Tetragonal Ba2Sr2Zn from first principles

The starting structure is a calculated one from the Alexandria database (agm005926844).

The geometry is from r2SCAN (our DFT code, 500 eV cutoff) under symmetry constraints. Values from PBEsol (our DFT code), the machine-learned potential PET-OMAD-S and the hybrid HSE06 (our DFT code) follow a separate relaxation.

Computing times, on virtual CPUs of a shared Intel Xeon server
Method | k-points | One run
r2SCAN (our DFT code) | 10×10×10 | 89 s on 2 CPUs
r2SCAN (VASP) | 10×10×10 | not given
PBEsol (our DFT code) | 10×10×10 | 50 s on 2 CPUs
MS-B86bl (VASP) | 10×10×10 | not given
r2SCAN+D3(BJ) (our DFT code) | 10×10×10 | 57 s on 2 CPUs
HSE06 (our DFT code) | 10×10×10 | 78 s on 16 CPUs
PET-OMAD-S | n/a | under 1 s on 1 CPU
One run is the wall time to compute the 5-atom cell from scratch, at fixed geometry with those k-points, plus any analysis of its bands, orbitals and charges, which differs between methods.

HSE06 tends to make a metal's bands too wide and its moments too large, so a GGA is often nearer to measurement. The density of states is a broadened average over interpolated bands, and can be 20% or more from the value at the Fermi level itself. The k-mesh alone can make changes of about 3% in the density of states, so its trend here is hardly resolved.

data_Ba2Sr2Zn
_symmetry_space_group_name_H-M 'I4/mmm'
_symmetry_Int_Tables_number 139
_cell_length_a 4.195
_cell_length_b 4.195
_cell_length_c 27.768
_cell_angle_alpha 90
_cell_angle_beta 90
_cell_angle_gamma 90
loop_
_atom_site_label
_atom_site_fract_x
_atom_site_fract_y
_atom_site_fract_z
Zn1 0 0 0
Sr1 0 0 0.1928
Ba1 0 0 0.4316

Formation energy (eV/atom): r2SCAN gives −0.078, PBEsol gives −0.063, PET-OMAD-S gives −0.052, HSE06 gives −0.070
Bulk modulus (GPa): PBEsol gives 15, PET-OMAD-S gives 13
Density of states within 0.4 eV of E_F (states/eV per atom): r2SCAN gives 1.10, PBEsol gives 1.18, HSE06 gives 0.96
Shear modulus (GPa): PBEsol gives 10, PET-OMAD-S gives 9

At 0 K, PBEsol finds no imaginary vibration at the zone centre.